Crystal record: V2AlGe (P63/mmc)

This crystal was modelled from V2AlC (P63/mmc) by replacing C by Ge.

How was it computed?
PBEsol: plane-wave DFT (our DFT code), gave the structure
MACE-MPA-0: machine-learned potential, relaxed for itself
PBE: plane-wave DFT (VASP), relaxed for itself

Computing times, on virtual CPUs of a shared Intel Xeon (Granite Rapids) server
Method | k-points | One run
PBEsol (our DFT code) | 13×13×3 | 41 s on 1 CPU
PBE (VASP) | 13×13×3 | not given
r2SCAN (our DFT code) | 13×13×3 | 18 s on 1 CPU
MACE-MPA-0 | n/a | under 1 s on 1 CPU
One run is the wall time to compute the 8-atom cell from scratch, at fixed geometry with those k-points, plus any analysis of its bands, orbitals and charges, which differs between methods.

The cell's proportions changed by 35% as it relaxed. The density of states is a broadened average over interpolated bands, and can be 20% or more from the value at the Fermi level itself. PBEsol: This metal's shear constants change too much with the k-mesh or smearing to give.

What does the calculation predict?
Property | PBEsol | MACE-MPA-0 | PBE
Formation energy (eV/atom) | −0.110 | −0.087 | −0.088
Volume per atom (Å³) | 14.08 | 14.80 | 14.60
Bulk modulus (GPa) | 158 | 145 | n/a
Density of states at E_F (states/eV per atom) | 0.90 | n/a | 0.95
Highest phonon at Γ (cm⁻¹) | 377 | 351 | n/a

It has no band gap in PBEsol, and the states at the Fermi level are mainly V d.

What is known of its stability?
At 0 K, PBEsol finds no imaginary vibration at the zone centre.

Where are the atoms?
The crystal is hexagonal (P63/mmc). Its primitive cell in POSCAR format:
V2AlGe
1.0
2.7688 0 0
-1.3844 2.3979 0
0 0 16.9641
Ge Al V
2 2 4
Direct
0 0 0
0 0 0.5
0.3333 0.6667 0.25
0.6667 0.3333 0.75
0.3333 0.6667 0.6233
0.6667 0.3333 0.3767
0.6667 0.3333 0.1233
0.3333 0.6667 0.8767